Relaxed structures: AgCuAl3

Films of AgCuAl3 were cut with (10-10) or (11-20) faces. Each has the bulk's composition, and bare surfaces. The in-plane lattice was held at the bulk's, and all atoms relaxed.

AgCuAl3 (P-3m1), relaxed in PBEsol:
{"group": "P-3m1", "cell": {"a": 4.217, "c": 10.406}, "sites": [["Ag", "2d", "1/3", "2/3", 0.4103], ["Al", "1a", 0, 0, 0], ["Al", "1b", 0, 0, 0.5], ["Al", "2d", "1/3", "2/3", 0.164], ["Al", "2d", "1/3", "2/3", 0.689], ["Cu", "2d", "1/3", "2/3", 0.9232]]}

The (10-10) surface of AgCuAl3 (P-3m1), 11.0 Å film, relaxed in r2SCAN:
30
Lattice="4.2216 0 0 0 10.4361 0 0 0 22.7392" pbc="T T F"
Ag 0 4.296 6.467
Al 0 7.239 6.478
Al 0 1.67 6.576
Cu 0 9.672 6.716
Al 2.111 5.651 7.255
Al 2.111 0.025 7.64
Al 0 3.199 8.84
Al 0 8.662 8.95
Cu 0 0.745 9.038
Ag 0 6.073 8.967
Ag 2.111 4.337 9.955
Al 2.111 1.715 10.148
Cu 2.111 9.624 10.124
Al 2.111 7.151 10.215
Al 0 0 11.37
Al 0 5.218 11.37
Al 2.111 3.285 12.524
Cu 2.111 0.812 12.616
Al 2.111 8.721 12.591
Ag 2.111 6.099 12.784
Cu 0 9.691 13.702
Al 0 1.774 13.79
Ag 0 4.363 13.772
Al 0 7.237 13.899
Al 2.111 10.411 15.099
Al 2.111 4.785 15.485
Cu 0 0.764 16.024
Al 0 8.766 16.163
Al 0 3.197 16.261
Ag 0 6.14 16.272

The (10-10) surface of AgCuAl3 (P-3m1), 11.0 Å film, relaxed in PBEsol:
30
Lattice="4.2173 0 0 0 10.4056 0 0 0 22.7392" pbc="T T F"
Ag 0 4.311 6.497
Al 0 7.234 6.48
Al 0 1.697 6.578
Cu 0 9.662 6.732
Al 2.109 5.635 7.281
Al 2.109 0.039 7.636
Al 0 3.204 8.858
Cu 0 0.742 9.041
Ag 0 6.052 8.972
Al 0 8.636 8.962
Ag 2.109 4.344 9.963
Al 2.109 1.726 10.147
Cu 2.109 9.617 10.127
Al 2.109 7.137 10.213
Al 0 0 11.37
Al 0 5.203 11.37
Al 2.109 3.268 12.526
Cu 2.109 0.789 12.612
Al 2.109 8.679 12.592
Ag 2.109 6.062 12.776
Cu 0 9.664 13.698
Al 0 1.769 13.777
Ag 0 4.354 13.768
Al 0 7.201 13.881
Al 2.109 10.366 15.103
Al 2.109 4.77 15.459
Cu 0 0.743 16.008
Ag 0 6.094 16.242
Al 0 8.709 16.161
Al 0 3.171 16.259

The (11-20) surface of AgCuAl3 (P-3m1), 8.4 Å film, relaxed in r2SCAN:
40
Lattice="10.4361 0 0 0 7.312 0 0 0 19.3258" pbc="T T F"
Ag 6.086 1.218 6.245
Al 5.218 3.656 6.19
Ag 4.35 6.094 6.245
Al 0 3.656 6.448
Al 8.743 1.129 6.519
Al 3.291 1.264 6.469
Al 7.145 6.048 6.469
Al 1.694 6.183 6.519
Cu 0.777 1.258 6.609
Cu 9.659 6.054 6.609
Al 5.218 0 8.415
Al 7.174 2.372 8.468
Al 3.262 4.94 8.468
Al 0 0 8.615
Cu 9.648 2.436 8.647
Al 1.751 2.467 8.599
Al 8.685 4.845 8.599
Cu 0.788 4.876 8.647
Ag 4.351 2.498 8.663
Ag 6.085 4.814 8.663
Cu 0.788 1.22 10.679
Ag 6.085 1.158 10.663
Al 8.685 1.189 10.727
Al 0 3.656 10.711
Al 1.751 6.123 10.727
Cu 9.648 6.092 10.679
Ag 4.351 6.154 10.663
Al 3.262 1.284 10.858
Al 5.218 3.656 10.911
Al 7.174 6.028 10.858
Cu 9.659 2.398 12.716
Cu 0.777 4.914 12.716
Al 1.694 2.527 12.807
Al 8.743 4.785 12.807
Al 0 0 12.877
Al 7.145 2.392 12.857
Al 3.291 4.92 12.857
Al 5.218 0 13.136
Ag 4.35 2.438 13.081
Ag 6.086 4.874 13.081

The (11-20) surface of AgCuAl3 (P-3m1), 8.4 Å film, relaxed in PBEsol:
40
Lattice="10.4056 0 0 0 7.3045 0 0 0 19.3258" pbc="T T F"
Al 5.203 3.652 6.178
Ag 6.056 1.211 6.272
Ag 4.35 6.093 6.272
Al 0 3.652 6.433
Al 8.703 1.129 6.523
Al 3.279 1.266 6.465
Al 7.126 6.039 6.465
Al 1.703 6.176 6.523
Cu 0.767 1.253 6.617
Cu 9.638 6.051 6.617
Al 5.203 0 8.437
Al 7.155 2.374 8.484
Al 3.251 4.931 8.484
Al 0 0 8.62
Cu 9.634 2.442 8.64
Al 1.755 2.457 8.608
Al 8.65 4.847 8.608
Cu 0.771 4.862 8.64
Ag 4.352 2.496 8.652
Ag 6.054 4.809 8.652
Cu 0.771 1.21 10.686
Ag 6.054 1.156 10.673
Al 8.65 1.195 10.718
Al 0 3.652 10.706
Al 1.755 6.11 10.718
Ag 4.352 6.148 10.673
Cu 9.634 6.095 10.686
Al 3.251 1.278 10.842
Al 7.155 6.026 10.842
Al 5.203 3.652 10.889
Cu 9.638 2.399 12.709
Cu 0.767 4.905 12.709
Al 1.703 2.524 12.803
Al 8.703 4.781 12.803
Al 0 0 12.892
Al 7.126 2.386 12.861
Al 3.279 4.918 12.861
Al 5.203 0 13.147
Ag 4.35 2.441 13.054
Ag 6.056 4.864 13.054
